Crystal record: LaHgGa (P63/mmc)

This crystal was derived from LaZnGa (P63/mmc) by replacing Zn by Hg.

r2SCAN: meta-GGA DFT (our DFT code), gave the structure
HSE06: hybrid DFT (our DFT code), relaxed for itself
PBEsol: plane-wave DFT (our DFT code), relaxed for itself

Computing times, on virtual CPUs of a shared AMD EPYC server
Method | k-points | One run
r2SCAN (our DFT code) | 10×10×5 | 46 s on 1 CPU
r2SCAN (VASP) | 10×10×5 | not given
PBEsol (our DFT code) | 10×10×5 | 26 s on 1 CPU
OFR2 (VASP) | 10×10×5 | not given
r2SCAN+D3(BJ) (our DFT code) | 10×10×5 | 88 s on 2 CPUs
HISS (our DFT code) | 8×8×4 | 64 s on 6 CPUs
HSE06 (our DFT code) | 8×8×4 | 63 s on 6 CPUs
One run is the wall time to compute the 6-atom cell from scratch, at fixed geometry with those k-points, plus any analysis of its bands, orbitals and charges, which differs between methods.

A machine-learned potential finds that this structure, once disturbed, distorts and gains at least 47 meV per atom. HSE06 tends to make a metal's bands too wide and its moments too large, so a GGA is often nearer to measurement. The density of states is a broadened average over interpolated bands, and can be 20% or more from the value at the Fermi level itself.

data_LaHgGa
_symmetry_space_group_name_H-M 'P63/mmc'
_symmetry_Int_Tables_number 194
_cell_length_a 4.67
_cell_length_b 4.67
_cell_length_c 8.11
_cell_angle_alpha 90
_cell_angle_beta 90
_cell_angle_gamma 120
loop_
_atom_site_label
_atom_site_fract_x
_atom_site_fract_y
_atom_site_fract_z
Hg1 0.3333 0.6667 0.25
Ga1 0.6667 0.3333 0.25
La1 0 0 0

Property | Method and value
Formation energy (eV/atom) | r2SCAN gives −0.635, HSE06 gives −0.656, PBEsol gives −0.603
Volume per atom (Å³) | r2SCAN gives 25.53, HSE06 gives 25.53, PBEsol gives 24.40
Bulk modulus (GPa) | PBEsol gives 66
Density of states at E_F (states/eV per atom) | r2SCAN gives 0.62, HSE06 gives 0.47, PBEsol gives 0.79
Shear modulus (GPa) | PBEsol gives 35
Debye temperature from elasticity (K) | PBEsol gives 223

It has no band gap in r2SCAN. It has none in HISS or HSE06 either. PBEsol+D3 in the program GPAW has no result, as it didn't converge within the allowed steps.

At 0 K, PBEsol finds it unstable, with imaginary vibration at the zone centre (down to 132i cm⁻¹).